Relaxed structures from a DFT study of Co on Ti's site in SrTiO3 (Pm-3m)

They can include metastable forms and reference structures, such as a clean host or a free molecule. Learned potentials proposed many of the starting structures, and made any amorphous part.

A periodic cell (CoO78Sr26Ti25, charge -1), relaxed in r2SCAN:
130
Lattice="11.72 3.9067 0 0 11.72 -3.9067 3.9067 0 11.72" pbc="T T T"
O 0 5.865 -1.954
O 1.95 7.827 -1.956
O 5.861 7.813 -1.952
Ti 1.946 9.821 -1.953
O 3.905 9.769 -1.953
Ti 5.855 9.769 -1.953
O 7.812 9.764 -1.952
Ti 9.768 9.765 -1.95
O 1.953 11.742 -1.954
O 5.855 11.719 -1.953
O 9.763 11.72 -1.953
O 7.799 13.67 -1.953
Ti 9.749 13.678 -1.952
O 11.712 13.677 -1.952
Sr 0.026 0.032 0.03
O 1.953 1.954 0.022
O 5.857 1.953 0.001
Sr 3.876 3.881 0.029
Sr 7.817 3.91 0.014
O 1.954 5.861 0
O 5.865 5.86 0
O 9.77 5.86 -0.007
Sr 3.894 7.811 0.001
Sr 7.825 7.805 0.007
Sr 11.751 7.784 0.027
O 1.954 9.766 0
O 5.859 9.766 -0.001
O 9.767 9.768 0.001
Sr 7.801 11.729 -0.006
Sr 11.733 11.722 0
Sr 3.877 11.751 -0.027
O 9.762 13.673 0.001
Ti 9.822 5.861 1.947
Ti 1.954 9.751 1.949
Co 1.953 1.954 1.954
O 3.884 1.954 1.952
Ti 5.804 1.953 1.96
O 1.954 3.885 1.955
O 5.861 3.907 1.953
O 9.765 3.907 1.954
Ti 1.96 5.806 1.954
O 3.915 5.856 1.953
Ti 5.878 5.856 1.953
O 7.828 5.864 1.952
O 11.743 5.86 1.954
O 1.956 7.8 1.957
O 5.864 7.814 1.953
O 9.772 7.815 1.953
O 3.907 9.762 1.954
Ti 5.859 9.769 1.95
O 7.814 9.77 1.953
Ti 9.772 9.765 1.954
O 11.722 9.765 1.954
O 1.954 11.712 1.95
O 5.861 11.721 1.959
O 9.766 11.721 1.952
Ti 9.769 13.677 1.951
O 11.721 13.668 1.954
O 1.953 1.953 3.885
O 5.856 1.954 3.914
Sr 3.882 3.874 3.879
Sr 7.81 3.904 3.892
Sr 11.75 3.933 3.877
O 1.955 5.855 3.909
O 5.865 5.861 3.906
O 9.769 5.86 3.906
Sr 3.903 7.803 3.9
Sr 7.823 7.809 3.9
Sr 11.749 7.784 3.878
O 5.859 9.766 3.906
O 9.766 9.769 3.906
Sr 3.905 11.733 3.905
Sr 7.808 11.727 3.917
Sr 11.728 11.71 3.901
O 9.77 13.673 3.907
O 13.673 13.668 3.907
Ti 13.673 5.854 5.805
O 3.906 1.953 5.861
Ti 5.855 1.955 5.875
O 7.814 1.954 5.866
O 5.862 3.908 5.865
O 9.765 3.908 5.86
O 3.906 5.86 5.861
Ti 5.857 5.859 5.858
O 7.813 5.859 5.861
Ti 9.768 5.861 5.856
O 11.719 5.859 5.857
O 5.86 7.814 5.857
O 9.764 7.813 5.862
O 13.673 7.812 5.858
O 3.908 9.767 5.859
Ti 5.86 9.772 5.861
O 7.813 9.766 5.859
Ti 9.767 9.767 5.86
O 11.72 9.768 5.862
Ti 13.673 9.762 5.86
O 5.86 11.722 5.862
O 9.769 11.721 5.859
O 13.673 11.72 5.863
Ti 9.765 13.673 5.864
O 11.721 13.675 5.86
Ti 13.677 13.675 5.862
O 5.861 1.955 7.827
Sr 3.908 3.894 7.815
Sr 7.806 3.902 7.827
Sr 11.728 3.912 7.801
O 5.86 5.865 7.813
O 9.764 5.86 7.813
O 13.672 5.858 7.8
Sr 3.911 7.824 7.821
Sr 7.806 7.824 7.82
Sr 11.725 7.807 7.802
O 5.859 9.771 7.811
O 9.768 9.765 7.814
O 13.674 9.767 7.815
Sr 7.783 11.749 7.842
Sr 11.71 11.725 7.82
O 13.669 13.672 7.814
O 3.907 1.954 9.766
Ti 5.861 1.96 9.822
O 7.815 1.954 9.77
O 5.859 3.914 9.77
O 9.769 3.906 9.767
O 13.673 3.906 9.762
Ti 5.859 5.876 9.771
O 7.813 5.866 9.766
Ti 9.764 5.857 9.769
O 11.72 5.859 9.761
Ti 13.678 5.859 9.751
O 13.671 7.813 9.762

A periodic cell (CoO78Sr26Ti25, charge +1, atomic moments summing to 1.9 μB), relaxed in r2SCAN:
130
Lattice="11.72 3.9067 0 0 11.72 -3.9067 3.9067 0 11.72" pbc="T T T"
Ti 5.864 9.776 -1.957
O 7.814 9.781 -1.954
Ti 9.773 9.766 -1.951
O 9.795 11.731 -1.952
O 1.958 11.903 -1.951
O 7.798 13.666 -1.953
Ti 9.762 13.681 -1.956
O 11.733 13.739 -1.953
O 0.007 5.87 -1.949
O 1.946 7.839 -1.925
O 5.835 7.826 -1.949
Ti 1.954 9.685 -1.947
O 3.886 9.828 -1.95
O 5.858 11.727 -1.949
Sr 0.009 0.023 0.01
O 1.947 1.951 0.03
O 5.86 1.957 0.003
Sr 3.9 3.876 0.015
Sr 7.813 3.909 0
O 1.953 5.799 0.014
O 5.864 5.862 0.006
O 9.768 5.86 -0.01
Sr 3.935 7.814 -0.004
Sr 7.813 7.811 -0.001
Sr 11.726 7.782 0.015
O 1.952 9.828 -0.015
O 5.86 9.766 0.002
O 9.766 9.767 -0.002
Sr 7.812 11.722 0.001
Sr 11.691 11.72 0.003
Sr 3.9 11.751 -0.015
O 9.763 13.672 -0.006
O 9.751 3.909 1.945
Ti 1.952 5.942 1.947
O 1.96 7.788 1.924
O 9.768 7.806 1.949
O 11.741 9.706 1.95
O 3.899 9.756 1.948
O 9.791 11.707 1.949
O 11.729 13.661 1.947
Co 1.953 1.953 1.953
O 3.876 1.961 1.952
Ti 5.85 1.953 1.952
O 1.948 3.723 1.951
O 5.875 3.905 1.961
O 3.893 5.795 1.952
Ti 5.864 5.853 1.956
O 7.828 5.868 1.953
Ti 9.775 5.86 1.954
O 11.75 5.852 1.955
O 5.832 7.802 1.953
Ti 1.952 9.821 1.956
Ti 5.853 9.768 1.951
O 7.812 9.754 1.953
Ti 9.761 9.757 1.957
O 5.857 11.715 1.965
O 7.817 13.661 1.959
Ti 9.772 13.674 1.951
O 1.959 1.956 3.876
O 5.857 1.954 3.916
Sr 3.897 3.884 3.896
Sr 7.813 3.904 3.907
Sr 11.727 3.938 3.892
O 1.956 5.809 3.877
O 5.864 5.869 3.913
O 9.766 5.855 3.903
Sr 3.924 7.825 3.921
Sr 7.813 7.811 3.908
Sr 11.725 7.791 3.895
O 5.857 9.758 3.915
O 9.766 9.765 3.905
Sr 3.911 11.728 3.912
Sr 7.819 11.719 3.908
Sr 11.702 11.731 3.919
O 9.771 13.674 3.906
O 13.675 13.668 3.892
Ti 13.67 5.879 5.849
O 13.673 11.713 5.824
O 1.954 0.001 5.863
O 3.909 1.951 5.864
Ti 5.86 1.951 5.861
O 5.863 3.905 5.875
O 9.772 3.901 5.858
O 3.906 5.863 5.857
Ti 5.858 5.856 5.86
O 7.814 5.855 5.862
Ti 9.767 5.859 5.858
O 11.722 5.859 5.854
O 5.86 7.82 5.896
O 9.763 7.81 5.86
O 13.675 7.812 5.859
O 3.907 9.763 5.863
Ti 5.864 9.767 5.864
O 7.812 9.767 5.864
Ti 9.766 9.767 5.86
O 11.721 9.766 5.856
Ti 13.668 9.766 5.856
O 5.858 11.721 5.86
O 9.77 11.723 5.86
Ti 9.766 13.674 5.861
O 11.719 13.678 5.857
Ti 13.675 13.677 5.86
O 5.861 1.951 7.837
Sr 3.901 3.899 7.808
Sr 7.821 3.897 7.811
Sr 11.712 3.916 7.816
O 5.858 5.865 7.828
O 9.762 5.859 7.814
O 13.672 5.863 7.789
Sr 3.889 7.802 7.799
Sr 7.831 7.802 7.801
Sr 11.713 7.814 7.812
O 5.857 9.818 7.842
O 9.767 9.769 7.815
O 13.675 9.775 7.804
Sr 7.806 11.742 7.824
Sr 11.719 11.723 7.811
O 13.669 13.664 7.807
Ti 5.863 1.934 9.777
O 3.904 1.956 9.762
O 7.811 1.954 9.772
O 5.859 3.905 9.764
O 9.761 3.912 9.769
O 13.67 3.908 9.752
Ti 5.861 5.805 9.764
O 7.804 5.872 9.774
Ti 9.761 5.859 9.769
O 11.715 5.873 9.761
Ti 13.672 5.862 9.766
O 13.675 7.819 9.754

A periodic cell (CoO78Sr26Ti25, charge +3, atomic moments summing to 3.8 μB), relaxed in r2SCAN:
130
Lattice="11.72 3.9067 0 0 11.72 -3.9067 3.9067 0 11.72" pbc="T T T"
O 0.01 5.916 -1.953
O 5.749 7.849 -1.95
Ti 5.855 9.793 -1.957
Ti 9.766 9.769 -1.957
O 3.83 10.015 -1.952
O 7.821 13.695 -1.954
Ti 9.822 13.672 -1.955
O 2.039 7.826 -1.914
Ti 1.957 9.617 -1.949
O 7.791 9.754 -1.946
O 9.741 11.726 -1.936
O 5.887 11.751 -1.946
O 11.726 13.659 -1.946
Sr 3.957 3.93 -0.064
Sr 11.691 7.833 -0.072
O 2.025 2.022 -0.022
O 5.812 1.963 0.018
Sr 7.802 3.902 -0.043
O 1.953 5.787 0.012
O 9.854 5.841 0.036
O 5.858 5.87 0.011
Sr 3.936 7.815 0.005
Sr 7.776 7.831 -0.038
O 9.773 9.744 0.007
O 5.839 9.762 0.003
O 1.94 9.878 -0.023
Sr 7.831 11.696 0.013
Sr 11.671 11.703 0.015
O 9.767 13.666 0.005
Sr 3.948 11.73 0.055
O 1.425 0.367 1.94
Co 2.14 2.149 1.885
O 12.116 5.285 1.947
Ti 9.612 5.84 1.946
Ti 1.92 5.977 1.946
O 2.026 7.814 1.895
O 7.836 9.611 1.945
O 5.93 11.7 1.946
O 3.856 1.947 1.981
Ti 5.984 1.961 1.957
O 1.843 3.843 1.989
O 5.881 3.909 1.959
O 9.764 3.908 1.959
O 3.885 5.756 1.954
Ti 5.764 5.855 1.957
O 7.818 5.935 1.962
O 10.029 7.734 1.961
O 5.769 7.794 1.961
Ti 9.764 9.729 1.959
Ti 1.946 9.83 1.957
O 3.904 9.809 1.96
Ti 5.852 9.751 1.957
O 11.74 9.829 1.959
O 9.717 11.682 1.96
Ti 9.749 13.647 1.961
O 11.72 13.608 1.951
O 5.827 1.965 3.9
Sr 7.808 3.891 3.949
O 1.961 5.837 3.889
O 9.864 5.838 3.884
O 5.859 5.867 3.911
Sr 3.905 7.84 3.933
Sr 7.784 7.823 3.943
O 9.76 9.736 3.907
O 5.877 9.762 3.913
Sr 3.895 11.718 3.899
Sr 7.816 11.694 3.901
Sr 11.69 11.73 3.922
O 13.652 13.639 3.899
O 9.767 13.657 3.911
O 1.999 1.974 3.954
Sr 3.928 3.924 3.963
Sr 11.66 3.856 4.044
Sr 11.709 7.838 3.976
O 7.815 1.972 5.842
O 7.826 5.849 5.827
Ti 13.67 5.884 5.822
O 3.9 9.768 5.84
O 13.668 11.71 5.849
Ti 13.65 13.658 5.845
O 3.923 1.911 5.907
Ti 5.858 1.941 5.87
O 5.849 3.906 5.875
O 9.786 3.894 5.881
O 13.637 3.904 5.913
Ti 5.86 5.846 5.862
O 3.912 5.871 5.865
Ti 9.776 5.857 5.86
O 11.726 5.874 5.894
O 5.868 7.823 5.893
O 9.756 7.807 5.861
O 13.7 7.822 5.89
Ti 5.859 9.746 5.864
O 7.808 9.764 5.878
Ti 9.764 9.76 5.862
O 11.718 9.754 5.86
Ti 13.672 9.769 5.864
O 5.868 11.726 5.861
O 9.756 11.716 5.862
Ti 9.759 13.67 5.85
O 11.709 13.657 5.886
Sr 7.857 11.708 7.747
Sr 15.552 15.561 7.668
O 5.887 1.938 7.808
Sr 3.89 3.89 7.799
Sr 7.829 3.893 7.796
Sr 11.71 3.921 7.826
O 5.879 5.887 7.821
O 9.765 5.874 7.821
O 13.672 5.874 7.84
Sr 3.882 7.779 7.783
Sr 7.842 7.779 7.781
Sr 11.719 7.816 7.813
O 5.833 9.844 7.847
O 9.747 9.772 7.821
O 13.666 9.783 7.818
Sr 11.734 11.706 7.803
O 13.678 13.661 7.811
Ti 5.856 1.909 9.734
O 5.829 3.907 9.723
Ti 13.668 5.866 9.737
O 3.918 1.937 9.763
O 7.816 1.979 9.752
O 9.796 3.917 9.768
O 13.637 3.904 9.757
Ti 5.863 5.77 9.752
O 7.809 5.821 9.781
Ti 9.756 5.868 9.76
O 11.717 5.924 9.809
O 13.702 7.826 9.779

A periodic cell (CoO78Sr26Ti25, charge -3, atomic moments summing to 2.1 μB), relaxed in r2SCAN:
130
Lattice="11.72 3.9067 0 0 11.72 -3.9067 3.9067 0 11.72" pbc="T T T"
O 1.959 11.647 -2.117
O 9.771 11.703 -2.11
O 7.817 9.747 -1.958
Ti 1.948 9.804 -1.957
Ti 5.855 9.762 -1.953
Ti 9.766 9.763 -1.952
O 7.84 13.648 -1.956
O 11.721 13.647 -1.956
Ti 9.753 13.675 -1.953
O 3.919 9.729 -1.948
O 1.949 7.783 -1.796
O 5.878 11.699 -1.806
O 1.957 2.104 -0.07
Sr 0.023 0.035 0.023
Sr 3.883 3.877 0.035
Sr 7.818 3.902 0.009
O 1.952 5.706 -0.008
O 9.745 5.705 -0.006
O 5.847 6.011 -0.001
Sr 3.898 7.805 0.002
Sr 7.82 7.8 0.001
Sr 11.741 7.79 0.018
O 5.866 9.603 -0.001
O 1.957 9.912 0.008
O 9.763 9.922 0
Sr 3.889 11.735 -0.018
Sr 7.809 11.727 0
Sr 11.731 11.722 -0.003
O 9.781 13.513 0.001
O 5.885 3.911 1.803
O 1.961 7.835 1.795
O 9.752 7.826 1.806
O 5.866 11.719 1.788
O 3.98 1.95 1.948
Ti 9.808 5.857 1.944
O 11.709 9.797 1.947
Co 1.954 1.949 1.953
Ti 5.821 1.948 1.963
Ti 1.961 5.815 1.958
O 3.908 5.878 1.956
Ti 5.876 5.851 1.953
O 7.789 5.878 1.955
O 11.649 5.854 1.959
Ti 1.957 9.748 1.951
O 3.912 9.783 1.95
Ti 5.863 9.765 1.951
O 7.812 9.777 1.957
Ti 9.774 9.764 1.953
Ti 9.773 13.674 1.953
O 11.725 13.676 1.957
O 9.743 3.894 2.104
O 1.95 3.972 2.117
O 5.858 7.822 2.109
O 9.757 11.726 2.108
O 5.885 2.1 3.913
Sr 3.886 3.865 3.883
Sr 7.811 3.904 3.898
Sr 11.746 3.929 3.871
O 5.846 5.694 3.909
O 9.739 6.004 3.918
Sr 3.91 7.802 3.898
Sr 7.819 7.808 3.898
Sr 11.746 7.775 3.877
O 9.773 9.615 3.907
O 5.86 9.918 3.901
O 13.668 9.944 3.92
Sr 3.913 11.724 3.909
Sr 7.811 11.723 3.912
Sr 11.724 11.718 3.902
O 13.686 13.504 3.914
O 9.784 13.826 3.904
O 1.952 1.794 3.976
O 9.774 3.906 5.704
O 5.87 7.805 5.683
O 13.676 7.824 5.72
O 9.784 11.715 5.707
Ti 13.675 5.841 5.82
O 7.817 9.768 5.849
Ti 5.861 1.946 5.876
O 3.916 1.951 5.881
O 7.825 1.965 5.861
O 7.804 5.847 5.868
O 3.902 5.867 5.863
Ti 5.858 5.856 5.858
Ti 9.768 5.855 5.853
O 11.706 5.869 5.879
O 3.914 9.75 5.857
Ti 5.862 9.766 5.861
Ti 9.768 9.763 5.86
O 11.719 9.756 5.87
Ti 13.674 9.761 5.859
Ti 9.768 13.671 5.867
O 11.731 13.678 5.852
Ti 13.678 13.671 5.862
O 5.857 3.906 6.013
O 13.67 3.904 6.047
O 9.752 7.81 6.013
O 5.86 11.701 6
O 13.665 11.719 6.037
O 5.877 1.787 7.793
Sr 3.903 3.895 7.811
Sr 7.814 3.898 7.819
Sr 11.723 3.908 7.807
O 9.753 5.699 7.816
O 5.848 6.02 7.806
O 13.659 6.017 7.833
Sr 3.906 7.819 7.822
Sr 7.812 7.808 7.817
Sr 11.725 7.802 7.808
O 5.868 9.581 7.8
O 13.676 9.605 7.819
O 9.762 9.91 7.813
Sr 11.715 11.719 7.822
Sr 7.79 11.751 7.842
O 9.797 13.521 7.802
O 13.69 13.831 7.811
O 5.866 3.901 9.58
O 13.679 3.899 9.613
O 9.778 7.799 9.612
O 3.9 1.946 9.746
O 7.829 1.936 9.747
Ti 5.861 1.964 9.806
O 7.81 5.848 9.762
O 11.71 5.839 9.766
Ti 5.859 5.872 9.768
Ti 9.763 5.852 9.767
Ti 13.675 5.861 9.75
O 15.624 9.743 9.77
O 9.762 3.898 9.923
O 13.67 7.806 9.931

A periodic cell (CoO78Sr26Ti25, charge -2, atomic moments summing to 3 μB), relaxed in r2SCAN:
130
Lattice="11.72 3.9067 0 0 11.72 -3.9067 3.9067 0 11.72" pbc="T T T"
O 1.972 11.642 -2.104
O 9.777 11.707 -2.106
O 3.916 9.715 -1.953
Ti 1.943 9.807 -1.961
O 7.814 9.761 -1.953
Ti 9.766 9.759 -1.955
O 7.832 13.642 -1.958
Ti 9.747 13.674 -1.956
O 11.719 13.66 -1.955
Ti 5.852 9.767 -1.949
O 1.937 7.785 -1.815
O 5.86 11.701 -1.805
O 1.959 2.102 -0.074
Sr 0.017 0.022 0.013
Sr 3.885 3.884 0.03
Sr 7.818 3.901 0.004
O 1.951 5.718 -0.01
O 9.749 5.7 0.007
O 5.847 6.019 -0.005
Sr 3.894 7.81 0.002
Sr 7.82 7.802 0.001
Sr 11.748 7.783 0.026
O 5.862 9.6 -0.006
O 1.956 9.906 0.01
O 9.764 9.929 0.006
Sr 3.879 11.748 -0.027
Sr 7.807 11.73 -0.001
Sr 11.732 11.722 -0.003
O 9.779 13.511 0.005
O 5.888 3.911 1.785
O 1.97 7.839 1.813
O 9.767 7.829 1.806
O 5.873 11.723 1.777
O 3.964 1.964 1.948
Ti 9.81 5.855 1.94
Ti 1.955 9.747 1.947
Ti 9.775 9.764 1.949
Co 1.953 1.952 1.953
Ti 5.816 1.956 1.966
Ti 1.963 5.817 1.962
O 11.662 5.845 1.958
O 3.907 5.87 1.955
Ti 5.879 5.858 1.956
O 7.794 5.888 1.957
O 3.911 9.798 1.953
Ti 5.86 9.773 1.954
O 7.812 9.769 1.952
O 11.71 9.815 1.953
Ti 9.771 13.676 1.952
O 11.723 13.671 1.962
O 9.738 3.899 2.122
O 1.934 3.982 2.104
O 5.85 7.823 2.105
O 9.744 11.732 2.122
O 5.877 2.11 3.9
Sr 3.889 3.883 3.893
Sr 7.808 3.911 3.902
Sr 11.741 3.927 3.876
O 5.846 5.702 3.901
O 9.75 6.023 3.919
Sr 3.91 7.809 3.898
Sr 7.823 7.815 3.897
Sr 11.74 7.789 3.888
O 9.771 9.616 3.91
O 5.86 9.915 3.894
O 13.666 9.948 3.925
Sr 3.91 11.725 3.909
Sr 7.808 11.724 3.914
Sr 11.722 11.721 3.902
O 13.682 13.519 3.923
O 9.78 13.839 3.905
O 1.947 1.802 3.98
O 9.782 3.911 5.694
O 5.88 7.807 5.677
O 13.687 7.829 5.731
O 9.787 11.717 5.701
Ti 13.674 5.841 5.815
O 3.912 1.947 5.874
Ti 5.859 1.951 5.881
O 7.822 1.981 5.855
O 7.807 5.84 5.861
O 3.901 5.883 5.86
Ti 5.859 5.864 5.862
Ti 9.769 5.857 5.853
O 11.708 5.884 5.885
O 3.912 9.74 5.86
Ti 5.859 9.769 5.864
O 7.816 9.78 5.852
Ti 9.767 9.766 5.86
O 11.717 9.75 5.869
Ti 13.673 9.762 5.856
Ti 9.764 13.675 5.867
O 11.726 13.691 5.859
Ti 13.674 13.668 5.858
O 5.844 3.908 5.995
O 13.659 3.906 6.046
O 9.747 7.813 6.018
O 5.845 11.702 5.988
O 13.653 11.724 6.043
O 5.872 1.793 7.784
Sr 3.904 3.9 7.81
Sr 7.811 3.902 7.819
Sr 11.722 3.91 7.807
O 9.754 5.691 7.815
O 5.851 6.011 7.797
O 13.661 6.018 7.842
Sr 3.903 7.816 7.821
Sr 7.811 7.81 7.817
Sr 11.725 7.807 7.805
O 5.866 9.584 7.795
O 13.673 9.614 7.825
O 9.761 9.914 7.81
Sr 7.792 11.742 7.831
Sr 11.71 11.716 7.823
O 9.783 13.507 7.801
O 13.688 13.829 7.819
O 5.874 3.904 9.58
O 13.69 3.902 9.631
O 9.788 7.798 9.598
O 7.825 1.925 9.742
Ti 13.674 5.861 9.746
O 3.901 1.956 9.752
Ti 5.859 1.969 9.811
O 3.902 5.826 9.767
O 11.712 5.827 9.771
Ti 5.858 5.877 9.773
O 7.811 5.859 9.757
Ti 9.763 5.856 9.768
O 9.751 3.899 9.932
O 13.66 7.807 9.942

A periodic cell (CoO78Sr26Ti25, atomic moments summing to 1 μB), relaxed in r2SCAN:
130
Lattice="11.72 3.9067 0 0 11.72 -3.9067 3.9067 0 11.72" pbc="T T T"
O 0.008 5.867 -1.953
O 5.861 7.816 -1.95
Ti 1.953 9.771 -1.951
O 3.907 9.778 -1.952
Ti 5.863 9.77 -1.953
O 7.819 9.769 -1.953
O 9.773 11.721 -1.959
O 1.958 11.791 -1.951
O 7.802 13.67 -1.952
Ti 9.759 13.677 -1.952
O 11.721 13.69 -1.951
O 1.954 7.834 -1.942
Ti 9.772 9.765 -1.948
O 5.86 11.722 -1.949
Sr 0.03 0.026 0.031
O 5.862 1.956 0.002
Sr 3.889 3.882 0.033
Sr 7.817 3.907 0.007
O 1.959 5.845 0.005
O 5.873 5.863 0.002
O 9.772 5.86 -0.005
Sr 3.919 7.814 0.003
Sr 7.823 7.812 0.005
Sr 11.751 7.788 0.031
O 1.956 9.784 -0.003
O 5.864 9.77 0.003
O 9.771 9.764 -0.001
Sr 3.884 11.747 -0.029
Sr 7.813 11.724 -0.002
Sr 11.716 11.721 -0.002
O 9.762 13.672 0
O 1.955 1.954 0.066
O 9.764 3.906 1.949
O 1.961 7.795 1.944
Co 1.957 1.954 1.955
O 3.885 1.957 1.955
Ti 5.828 1.954 1.954
O 1.956 3.837 1.951
O 5.871 3.909 1.959
O 3.914 5.846 1.953
Ti 1.962 5.857 1.953
Ti 5.877 5.859 1.954
O 7.833 5.866 1.954
Ti 9.808 5.861 1.955
O 11.749 5.858 1.954
O 5.862 7.814 1.961
O 9.776 7.813 1.952
Ti 1.958 9.774 1.954
O 3.907 9.761 1.954
Ti 5.862 9.77 1.95
O 7.817 9.766 1.955
Ti 9.772 9.765 1.955
O 11.728 9.757 1.954
O 5.861 11.723 1.965
O 9.774 11.719 1.952
Ti 9.772 13.677 1.952
O 11.728 13.665 1.953
O 1.959 1.954 3.841
O 5.863 1.955 3.914
Sr 3.885 3.882 3.877
Sr 7.819 3.908 3.902
Sr 11.746 3.933 3.877
O 1.959 5.842 3.898
O 5.87 5.863 3.91
O 9.773 5.86 3.907
Sr 3.917 7.81 3.906
Sr 7.826 7.811 3.904
Sr 11.75 7.789 3.879
O 5.863 9.775 3.914
O 9.77 9.768 3.907
Sr 3.912 11.724 3.91
Sr 7.821 11.721 3.911
Sr 11.72 11.717 3.909
O 9.768 13.675 3.908
O 13.677 13.677 3.899
O 1.956 0.003 5.839
O 13.679 7.807 5.837
O 13.678 11.719 5.844
O 3.91 1.952 5.854
Ti 5.863 1.954 5.856
O 7.814 1.952 5.87
O 5.864 3.905 5.874
O 9.775 3.906 5.861
O 3.911 5.861 5.86
Ti 5.862 5.855 5.857
O 7.818 5.859 5.863
Ti 9.771 5.861 5.857
O 11.728 5.86 5.851
Ti 13.677 5.863 5.853
O 5.864 7.816 5.878
O 9.771 7.813 5.862
O 3.911 9.767 5.862
Ti 5.865 9.767 5.862
O 7.816 9.768 5.863
Ti 9.771 9.768 5.861
O 11.726 9.767 5.86
Ti 13.677 9.768 5.861
O 5.864 11.727 5.885
O 9.771 11.722 5.86
Ti 9.771 13.674 5.865
O 11.725 13.676 5.859
Ti 13.68 13.68 5.864
O 5.859 1.955 7.838
Sr 3.91 3.905 7.814
Sr 7.821 3.906 7.816
Sr 11.721 3.909 7.813
O 5.865 5.858 7.822
O 9.774 5.86 7.814
O 13.683 5.86 7.791
Sr 3.906 7.818 7.816
Sr 7.822 7.817 7.813
Sr 11.721 7.814 7.811
O 5.862 9.787 7.824
O 9.773 9.767 7.815
O 13.679 9.76 7.808
Sr 7.792 11.746 7.844
Sr 11.716 11.725 7.818
O 13.672 13.671 7.811
O 3.911 1.956 9.774
Ti 5.865 1.952 9.779
O 7.813 1.956 9.777
O 5.865 3.906 9.79
O 9.767 3.909 9.768
O 13.678 3.91 9.755
Ti 5.864 5.854 9.768
O 7.814 5.87 9.769
Ti 9.77 5.858 9.77
O 11.728 5.863 9.758
Ti 13.679 5.861 9.774
O 13.68 7.812 9.757

A periodic cell (CoO78Sr26Ti25, charge +2, atomic moments summing to 2.7 μB), relaxed in r2SCAN:
130
Lattice="11.72 3.9067 0 0 11.72 -3.9067 3.9067 0 11.72" pbc="T T T"
O 0.007 5.87 -1.951
O 5.838 7.827 -1.951
O 3.886 9.829 -1.95
Ti 5.867 9.775 -1.956
O 7.814 9.78 -1.954
O 9.793 11.731 -1.956
O 1.956 11.902 -1.953
O 7.798 13.666 -1.953
Ti 9.773 13.68 -1.956
O 11.733 13.739 -1.951
O 1.947 7.837 -1.924
Ti 1.959 9.683 -1.95
Ti 9.775 9.763 -1.949
O 5.857 11.726 -1.949
Sr 0.012 0.024 0.013
O 1.948 1.954 0.033
O 5.858 1.956 0
Sr 3.896 3.872 0.02
Sr 7.812 3.907 0.001
O 1.956 5.8 0.015
O 5.866 5.863 0.004
O 9.769 5.86 -0.01
Sr 3.933 7.813 -0.001
Sr 7.81 7.813 0.002
Sr 11.73 7.779 0.018
O 1.951 9.827 -0.015
O 5.859 9.766 0.002
O 9.768 9.767 -0.002
Sr 7.816 11.72 -0.002
Sr 11.694 11.72 0
Sr 3.897 11.754 -0.018
O 9.761 13.67 -0.004
Ti 5.86 1.953 1.949
O 9.754 3.908 1.945
Ti 1.947 5.944 1.949
O 1.96 7.79 1.923
O 9.77 7.807 1.949
Ti 5.852 9.77 1.949
O 11.728 13.656 1.946
Co 1.953 1.953 1.953
O 3.878 1.958 1.951
O 1.952 3.724 1.953
O 5.874 3.905 1.96
O 3.895 5.794 1.951
Ti 5.853 5.853 1.955
O 7.83 5.866 1.952
Ti 9.767 5.86 1.957
O 11.75 5.855 1.955
O 5.834 7.802 1.956
O 11.741 9.705 1.95
Ti 1.951 9.829 1.954
O 3.9 9.755 1.95
O 7.813 9.752 1.954
Ti 9.759 9.758 1.956
O 5.858 11.714 1.965
O 9.789 11.706 1.95
O 7.817 13.66 1.96
Ti 9.772 13.677 1.951
O 1.959 1.953 3.873
O 5.858 1.953 3.916
Sr 3.895 3.883 3.893
Sr 7.815 3.906 3.905
Sr 11.731 3.942 3.886
O 1.957 5.808 3.882
O 5.865 5.867 3.911
O 9.769 5.856 3.906
Sr 3.916 7.823 3.921
Sr 7.812 7.81 3.906
Sr 11.731 7.79 3.89
O 5.856 9.758 3.914
O 9.765 9.767 3.904
Sr 3.91 11.73 3.911
Sr 7.816 11.717 3.906
Sr 11.709 11.732 3.917
O 9.772 13.67 3.905
O 13.674 13.668 3.892
O 13.675 11.715 5.832
O 3.909 1.949 5.861
Ti 5.86 1.951 5.854
O 5.864 3.904 5.875
O 9.772 3.901 5.861
O 13.672 3.91 5.861
O 3.908 5.86 5.859
Ti 5.857 5.854 5.86
O 7.813 5.857 5.863
Ti 9.766 5.861 5.859
O 11.722 5.86 5.852
Ti 13.669 5.883 5.857
O 5.858 7.818 5.888
O 9.765 7.812 5.861
O 13.677 7.813 5.855
O 3.906 9.766 5.861
Ti 5.863 9.764 5.862
O 7.811 9.765 5.864
Ti 9.767 9.766 5.86
O 11.723 9.768 5.856
Ti 13.67 9.77 5.858
O 5.857 11.72 5.865
O 9.769 11.721 5.858
Ti 9.768 13.672 5.861
O 11.721 13.676 5.856
Ti 13.677 13.679 5.86
O 5.862 1.949 7.837
Sr 3.903 3.897 7.809
Sr 7.82 3.896 7.809
Sr 11.714 3.917 7.817
O 5.859 5.865 7.827
O 9.762 5.863 7.814
O 13.672 5.864 7.789
Sr 3.897 7.804 7.799
Sr 7.824 7.801 7.802
Sr 11.717 7.815 7.813
O 5.857 9.819 7.838
O 9.768 9.767 7.815
O 13.677 9.774 7.806
Sr 7.802 11.743 7.829
Sr 11.721 11.724 7.813
O 13.669 13.666 7.808
Ti 5.864 1.93 9.77
O 3.905 1.957 9.765
O 7.812 1.953 9.774
O 5.862 3.903 9.766
O 9.762 3.912 9.766
O 13.67 3.909 9.752
Ti 5.862 5.798 9.766
O 7.805 5.877 9.774
Ti 9.762 5.856 9.769
O 11.717 5.873 9.76
Ti 13.674 5.862 9.772
O 13.675 7.819 9.755
